Relaxed structures: TaSe2

In TaSe2, one Se atom in 24 (site 1 of 2) was replaced by N, Si or Ge. All runs used one cell of 36 atoms, in which the atoms and the lattice relaxed.

N substituting for Se (site 1 of 2) in TaSe2 (P63/mmc), 1 in 24, relaxed in r2SCAN+rVV10:
{"group": "P31m", "cell": {"a": 5.996, "c": 25.246}, "sites": [["N", "1a", 0, 0, 0.9647], ["Se", "1a", 0, 0, 0.1834], ["Se", "1a", 0, 0, 0.3146], ["Se", "1a", 0, 0, 0.5647], ["Se", "2b", "1/3", "2/3", 0.1838], ["Se", "2b", "1/3", "2/3", 0.3147], ["Se", "2b", "1/3", "2/3", 0.5646], ["Se", "2b", "1/3", "2/3", 0.9334], ["Se", "3c", 0, 0.3322, 0.8156], ["Se", "3c", 0, 0.3331, 0.6845], ["Se", "3c", 0, 0.3333, 0.4345], ["Se", "3c", 0, 0.3438, 0.063], ["Ta", "3c", 0, 0.6662, 0.75], ["Ta", "3c", 0, 0.6666, 0.4996], ["Ta", "3c", 0, 0.6666, 0.2492], ["Ta", "3c", 0, 0.6931, 0.9969]]}

N substituting for Se (site 1 of 2) in TaSe2 (P63/mmc), 1 in 24, relaxed in rVV10:
{"group": "P31m", "cell": {"a": 6.075, "c": 25.334}, "sites": [["N", "1a", 0, 0, 0.9642], ["Se", "1a", 0, 0, 0.1823], ["Se", "1a", 0, 0, 0.3155], ["Se", "1a", 0, 0, 0.5658], ["Se", "2b", "1/3", "2/3", 0.1827], ["Se", "2b", "1/3", "2/3", 0.3157], ["Se", "2b", "1/3", "2/3", 0.5658], ["Se", "2b", "1/3", "2/3", 0.9321], ["Se", "3c", 0, 0.332, 0.8169], ["Se", "3c", 0, 0.3331, 0.6838], ["Se", "3c", 0, 0.3332, 0.4334], ["Se", "3c", 0, 0.344, 0.0636], ["Ta", "3c", 0, 0.6661, 0.7503], ["Ta", "3c", 0, 0.6666, 0.4996], ["Ta", "3c", 0, 0.6667, 0.2491], ["Ta", "3c", 0, 0.6933, 0.9964]]}

Si substituting for Se (site 1 of 2) in TaSe2 (P63/mmc), 1 in 24, relaxed in r2SCAN+rVV10:
{"group": "P31m", "cell": {"a": 6.012, "c": 24.993}, "sites": [["Se", "1a", 0, 0, 0.1828], ["Se", "1a", 0, 0, 0.315], ["Se", "1a", 0, 0, 0.5674], ["Se", "2b", "1/3", "2/3", 0.183], ["Se", "2b", "1/3", "2/3", 0.3152], ["Se", "2b", "1/3", "2/3", 0.5674], ["Se", "2b", "1/3", "2/3", 0.9311], ["Se", "3c", 0, 0.3278, 0.8203], ["Se", "3c", 0, 0.3308, 0.6883], ["Se", "3c", 0, 0.3334, 0.4362], ["Se", "3c", 0, 0.3403, 0.0604], ["Si", "1a", 0, 0, 0.9283], ["Ta", "3c", 0, 0.6619, 0.7542], ["Ta", "3c", 0, 0.6666, 0.2489], ["Ta", "3c", 0, 0.6668, 0.5018], ["Ta", "3c", 0, 0.6834, 0.9943]]}

Si substituting for Se (site 1 of 2) in TaSe2 (P63/mmc), 1 in 24, relaxed in rVV10:
{"group": "P31m", "cell": {"a": 6.09, "c": 25.173}, "sites": [["Se", "1a", 0, 0, 0.1824], ["Se", "1a", 0, 0, 0.3162], ["Se", "1a", 0, 0, 0.5677], ["Se", "2b", "1/3", "2/3", 0.1826], ["Se", "2b", "1/3", "2/3", 0.3164], ["Se", "2b", "1/3", "2/3", 0.5677], ["Se", "2b", "1/3", "2/3", 0.9314], ["Se", "3c", 0, 0.329, 0.82], ["Se", "3c", 0, 0.3318, 0.6863], ["Se", "3c", 0, 0.3334, 0.4348], ["Se", "3c", 0, 0.3403, 0.0626], ["Si", "1a", 0, 0, 0.9293], ["Ta", "3c", 0, 0.6637, 0.753], ["Ta", "3c", 0, 0.6665, 0.2493], ["Ta", "3c", 0, 0.6669, 0.5012], ["Ta", "3c", 0, 0.6834, 0.9955]]}

Ge substituting for Se (site 1 of 2) in TaSe2 (P63/mmc), 1 in 24, relaxed in r2SCAN+rVV10:
{"group": "P31m", "cell": {"a": 6.011, "c": 25.042}, "sites": [["Ge", "1a", 0, 0, 0.9265], ["Se", "1a", 0, 0, 0.1831], ["Se", "1a", 0, 0, 0.3151], ["Se", "1a", 0, 0, 0.5671], ["Se", "2b", "1/3", "2/3", 0.1834], ["Se", "2b", "1/3", "2/3", 0.3152], ["Se", "2b", "1/3", "2/3", 0.5671], ["Se", "2b", "1/3", "2/3", 0.9318], ["Se", "3c", 0, 0.3287, 0.8195], ["Se", "3c", 0, 0.331, 0.6878], ["Se", "3c", 0, 0.3334, 0.4361], ["Se", "3c", 0, 0.3399, 0.0612], ["Ta", "3c", 0, 0.6625, 0.7536], ["Ta", "3c", 0, 0.6666, 0.2492], ["Ta", "3c", 0, 0.6669, 0.5016], ["Ta", "3c", 0, 0.6799, 0.9954]]}

Ge substituting for Se (site 1 of 2) in TaSe2 (P63/mmc), 1 in 24, relaxed in rVV10:
{"group": "P31m", "cell": {"a": 6.088, "c": 25.217}, "sites": [["Ge", "1a", 0, 0, 0.9262], ["Se", "1a", 0, 0, 0.1827], ["Se", "1a", 0, 0, 0.3164], ["Se", "1a", 0, 0, 0.5674], ["Se", "2b", "1/3", "2/3", 0.183], ["Se", "2b", "1/3", "2/3", 0.3165], ["Se", "2b", "1/3", "2/3", 0.5674], ["Se", "2b", "1/3", "2/3", 0.932], ["Se", "3c", 0, 0.3297, 0.8193], ["Se", "3c", 0, 0.3319, 0.6859], ["Se", "3c", 0, 0.3334, 0.4347], ["Se", "3c", 0, 0.3399, 0.0634], ["Ta", "3c", 0, 0.6641, 0.7525], ["Ta", "3c", 0, 0.6666, 0.2496], ["Ta", "3c", 0, 0.6669, 0.501], ["Ta", "3c", 0, 0.6792, 0.9967]]}
